Relaxed structures: Pb4SeTe3

In Pb4SeTe3, every Pb atom was replaced by Zn or Cd. Each began in the structure of Pb4SeTe3, and the atoms and the lattice relaxed within its symmetry.

Pb4SeTe3 (P4/mmm), relaxed in LDA (GPAW):
{"group": "P4/mmm", "cell": {"a": 4.446, "c": 12.583}, "sites": [["Pb", "1a", 0, 0, 0], ["Pb", "1b", 0, 0, 0.5], ["Pb", "2h", 0.5, 0.5, 0.258], ["Se", "1d", 0.5, 0.5, 0.5], ["Te", "1c", 0.5, 0.5, 0], ["Te", "2g", 0, 0, 0.2506]]}

Pb4SeTe3 (P4/mmm), relaxed in HISS (our DFT code):
{"group": "P4/mmm", "cell": {"a": 4.54, "c": 12.844}, "sites": [["Pb", "1a", 0, 0, 0], ["Pb", "1b", 0, 0, 0.5], ["Pb", "2h", 0.5, 0.5, 0.2584], ["Se", "1d", 0.5, 0.5, 0.5], ["Te", "1c", 0.5, 0.5, 0], ["Te", "2g", 0, 0, 0.2511]]}

Zn4SeTe3 (P4/mmm), unstable to distortion according to a learned potential, relaxed in PBEsol (our DFT code):
{"group": "P4/mmm", "cell": {"a": 3.929, "c": 11.226}, "sites": [["Se", "1d", 0.5, 0.5, 0.5], ["Te", "1c", 0.5, 0.5, 0], ["Te", "2g", 0, 0, 0.2563], ["Zn", "1a", 0, 0, 0], ["Zn", "1b", 0, 0, 0.5], ["Zn", "2h", 0.5, 0.5, 0.2652]]}

Zn4SeTe3 (P4/mmm), unstable to distortion according to a learned potential, relaxed in LDA (GPAW):
{"group": "P4/mmm", "cell": {"a": 3.879, "c": 11.079}, "sites": [["Se", "1d", 0.5, 0.5, 0.5], ["Te", "1c", 0.5, 0.5, 0], ["Te", "2g", 0, 0, 0.2566], ["Zn", "1a", 0, 0, 0], ["Zn", "1b", 0, 0, 0.5], ["Zn", "2h", 0.5, 0.5, 0.2644]]}

Zn4SeTe3 (P4/mmm), unstable to distortion according to a learned potential, relaxed in HISS (our DFT code):
{"group": "P4/mmm", "cell": {"a": 3.974, "c": 11.36}, "sites": [["Se", "1d", 0.5, 0.5, 0.5], ["Te", "1c", 0.5, 0.5, 0], ["Te", "2g", 0, 0, 0.2579], ["Zn", "1a", 0, 0, 0], ["Zn", "1b", 0, 0, 0.5], ["Zn", "2h", 0.5, 0.5, 0.2695]]}

Zn4SeTe3 (P4/mmm), unstable to distortion according to a learned potential, relaxed in HSE06 (our DFT code):
{"group": "P4/mmm", "cell": {"a": 3.985, "c": 11.385}, "sites": [["Se", "1d", 0.5, 0.5, 0.5], ["Te", "1c", 0.5, 0.5, 0], ["Te", "2g", 0, 0, 0.2571], ["Zn", "1a", 0, 0, 0], ["Zn", "1b", 0, 0, 0.5], ["Zn", "2h", 0.5, 0.5, 0.2683]]}

Cd4SeTe3 (P4/mmm), unstable to distortion according to a learned potential, relaxed in r2SCAN (our DFT code):
{"group": "P4/mmm", "cell": {"a": 4.232, "c": 12.033}, "sites": [["Cd", "1a", 0, 0, 0], ["Cd", "1b", 0, 0, 0.5], ["Cd", "2h", 0.5, 0.5, 0.2642], ["Se", "1d", 0.5, 0.5, 0.5], ["Te", "1c", 0.5, 0.5, 0], ["Te", "2g", 0, 0, 0.2555]]}

Cd4SeTe3 (P4/mmm), unstable to distortion according to a learned potential, relaxed in LDA (GPAW):
{"group": "P4/mmm", "cell": {"a": 4.12, "c": 11.704}, "sites": [["Cd", "1a", 0, 0, 0], ["Cd", "1b", 0, 0, 0.5], ["Cd", "2h", 0.5, 0.5, 0.2617], ["Se", "1d", 0.5, 0.5, 0.5], ["Te", "1c", 0.5, 0.5, 0], ["Te", "2g", 0, 0, 0.2545]]}

Cd4SeTe3 (P4/mmm), unstable to distortion according to a learned potential, relaxed in HISS (our DFT code):
{"group": "P4/mmm", "cell": {"a": 4.228, "c": 11.926}, "sites": [["Cd", "1a", 0, 0, 0], ["Cd", "1b", 0, 0, 0.5], ["Cd", "2h", 0.5, 0.5, 0.2638], ["Se", "1d", 0.5, 0.5, 0.5], ["Te", "1c", 0.5, 0.5, 0], ["Te", "2g", 0, 0, 0.2557]]}

Cd4SeTe3 (P4/mmm), unstable to distortion according to a learned potential, relaxed in HSE06 (our DFT code):
{"group": "P4/mmm", "cell": {"a": 4.235, "c": 11.985}, "sites": [["Cd", "1a", 0, 0, 0], ["Cd", "1b", 0, 0, 0.5], ["Cd", "2h", 0.5, 0.5, 0.2637], ["Se", "1d", 0.5, 0.5, 0.5], ["Te", "1c", 0.5, 0.5, 0], ["Te", "2g", 0, 0, 0.2552]]}
